Relaxed structures: FeSbSe

Biaxial strain was applied to FeSbSe in the (001) plane. Positive strain is tensile. The atoms and the rest of the lattice relaxed, so that the only stress is the imposed one.

FeSbSe (P21/c), relaxed in r2SCAN (VASP):
{"group": "P2_1/c", "cell": {"a": 6.202, "b": 6.096, "c": 6.21, "beta": 113.37}, "sites": [["Fe", "4e", 0.2097, 0.5088, 0.7021], ["Sb", "4e", 0.3569, 0.1382, 0.6249], ["Se", "4e", 0.1463, 0.6378, 0.3279]]}

FeSbSe (P21/c), relaxed in PBEsol (VASP):
{"group": "P2_1/c", "cell": {"a": 6.162, "b": 6.033, "c": 6.174, "beta": 113.99}, "sites": [["Fe", "4e", 0.2086, 0.5093, 0.7012], ["Sb", "4e", 0.3572, 0.1401, 0.6247], ["Se", "4e", 0.1464, 0.6408, 0.3281]]}

FeSbSe (P21/c), -2.4% biaxial strain in the (001) plane, relaxed in r2SCAN (VASP):
{"group": "P2_1/c", "cell": {"a": 6.053, "b": 5.95, "c": 6.238, "beta": 112.61}, "sites": [["Fe", "4e", 0.211, 0.509, 0.7004], ["Sb", "4e", 0.3544, 0.1382, 0.6202], ["Se", "4e", 0.1488, 0.6383, 0.3294]]}

FeSbSe (P21/c), -2.4% biaxial strain in the (001) plane, relaxed in PBEsol (VASP):
{"group": "P2_1/c", "cell": {"a": 6.014, "b": 5.888, "c": 6.209, "beta": 113.21}, "sites": [["Fe", "4e", 0.2099, 0.5094, 0.6992], ["Sb", "4e", 0.354, 0.1396, 0.6192], ["Se", "4e", 0.1492, 0.6406, 0.3298]]}

FeSbSe (P21/c), -2.4% biaxial strain in the (001) plane, relaxed in HSE06 (VASP):
{"group": "P2_1/c", "cell": {"a": 5.998, "b": 5.953, "c": 6.177, "beta": 112.91}, "sites": [["Fe", "4e", 0.2096, 0.5097, 0.6985], ["Sb", "4e", 0.3529, 0.137, 0.6198], ["Se", "4e", 0.1497, 0.6354, 0.3269]]}

FeSbSe (P21/c), -1.2% biaxial strain in the (001) plane, relaxed in r2SCAN (VASP):
{"group": "P2_1/c", "cell": {"a": 6.128, "b": 6.023, "c": 6.222, "beta": 112.99}, "sites": [["Fe", "4e", 0.2103, 0.5089, 0.7013], ["Sb", "4e", 0.3557, 0.1382, 0.6227], ["Se", "4e", 0.1475, 0.6382, 0.3286]]}

FeSbSe (P21/c), -1.2% biaxial strain in the (001) plane, relaxed in PBEsol (VASP):
{"group": "P2_1/c", "cell": {"a": 6.088, "b": 5.961, "c": 6.189, "beta": 113.6}, "sites": [["Fe", "4e", 0.2093, 0.5093, 0.7003], ["Sb", "4e", 0.3557, 0.1399, 0.6222], ["Se", "4e", 0.1477, 0.6407, 0.3289]]}

FeSbSe (P21/c), -1.2% biaxial strain in the (001) plane, relaxed in HSE06 (VASP):
{"group": "P2_1/c", "cell": {"a": 6.072, "b": 6.026, "c": 6.163, "beta": 113.31}, "sites": [["Fe", "4e", 0.2089, 0.5095, 0.6994], ["Sb", "4e", 0.3542, 0.1368, 0.6227], ["Se", "4e", 0.1485, 0.635, 0.3261]]}

FeSbSe (P21/c), +1.2% biaxial strain in the (001) plane, relaxed in r2SCAN (VASP):
{"group": "P2_1/c", "cell": {"a": 6.276, "b": 6.169, "c": 6.198, "beta": 113.75}, "sites": [["Fe", "4e", 0.209, 0.5088, 0.7027], ["Sb", "4e", 0.3581, 0.138, 0.6267], ["Se", "4e", 0.1451, 0.6373, 0.3272]]}

FeSbSe (P21/c), +1.2% biaxial strain in the (001) plane, relaxed in PBEsol (VASP):
{"group": "P2_1/c", "cell": {"a": 6.236, "b": 6.106, "c": 6.16, "beta": 114.39}, "sites": [["Fe", "4e", 0.2079, 0.5093, 0.702], ["Sb", "4e", 0.3586, 0.1402, 0.627], ["Se", "4e", 0.1451, 0.6406, 0.3275]]}

FeSbSe (P21/c), +2.4% biaxial strain in the (001) plane, relaxed in r2SCAN (VASP):
{"group": "P2_1/c", "cell": {"a": 6.351, "b": 6.242, "c": 6.189, "beta": 114.12}, "sites": [["Fe", "4e", 0.2083, 0.5088, 0.7033], ["Sb", "4e", 0.3591, 0.1377, 0.6284], ["Se", "4e", 0.144, 0.6366, 0.3267]]}

FeSbSe (P21/c), +2.4% biaxial strain in the (001) plane, relaxed in PBEsol (VASP):
{"group": "P2_1/c", "cell": {"a": 6.309, "b": 6.178, "c": 6.148, "beta": 114.77}, "sites": [["Fe", "4e", 0.2071, 0.5095, 0.7026], ["Sb", "4e", 0.36, 0.1401, 0.6289], ["Se", "4e", 0.1439, 0.6403, 0.3268]]}

FeSbSe (P21/c), +2.4% biaxial strain in the (001) plane, relaxed in HSE06 (VASP):
{"group": "P2_1/c", "cell": {"a": 6.293, "b": 6.246, "c": 6.133, "beta": 114.42}, "sites": [["Fe", "4e", 0.2067, 0.5093, 0.7016], ["Sb", "4e", 0.3574, 0.1359, 0.6295], ["Se", "4e", 0.1453, 0.6327, 0.3238]]}

FeSbSe (P21/c), +2.4% biaxial strain in the (001) plane, other dimensions held, relaxed in r2SCAN (VASP):
{"group": "P2_1/c", "cell": {"a": 6.351, "b": 6.242, "c": 6.234, "beta": 113.88}, "sites": [["Fe", "4e", 0.2086, 0.5086, 0.7031], ["Sb", "4e", 0.3585, 0.1374, 0.6273], ["Se", "4e", 0.1442, 0.6364, 0.3276]]}

FeSbSe (P21/c), +2.4% biaxial strain in the (001) plane, other dimensions held, relaxed in PBEsol (VASP):
{"group": "P2_1/c", "cell": {"a": 6.309, "b": 6.178, "c": 6.198, "beta": 114.5}, "sites": [["Fe", "4e", 0.2075, 0.5093, 0.7023], ["Sb", "4e", 0.3592, 0.1398, 0.6275], ["Se", "4e", 0.1441, 0.6402, 0.3279]]}

FeSbSe (P21/c), +2.4% biaxial strain in the (001) plane, other dimensions held, relaxed in HSE06 (VASP):
{"group": "P2_1/c", "cell": {"a": 6.293, "b": 6.246, "c": 6.176, "beta": 114.2}, "sites": [["Fe", "4e", 0.2069, 0.5093, 0.7012], ["Sb", "4e", 0.3568, 0.1356, 0.6283], ["Se", "4e", 0.1456, 0.6324, 0.3245]]}
